Relaxed structures: Ti3CN2

The C and N atoms of Ti3CN2 were arranged in different patterns on the sites that they share. All patterns used one cell of 12 atoms with 6 of these sites, and the atoms and the lattice relaxed.

Ti3CN2 (Fmmm), relaxed in r2SCAN (VASP):
{"group": "Fmmm", "cell": {"a": 4.262, "b": 4.264, "c": 12.848}, "sites": [["C", "4a", 0, 0, 0], ["N", "8i", 0, 0, 0.3321], ["Ti", "4b", 0, 0, 0.5], ["Ti", "8i", 0, 0, 0.1642]]}

Ti3CN2 (Fmmm), relaxed in PBEsol (GPAW):
{"group": "Fmmm", "cell": {"a": 4.233, "b": 4.234, "c": 12.753}, "sites": [["C", "4a", 0, 0, 0], ["N", "8i", 0, 0, 0.3323], ["Ti", "4b", 0, 0, 0.5], ["Ti", "8i", 0, 0, 0.1649]]}
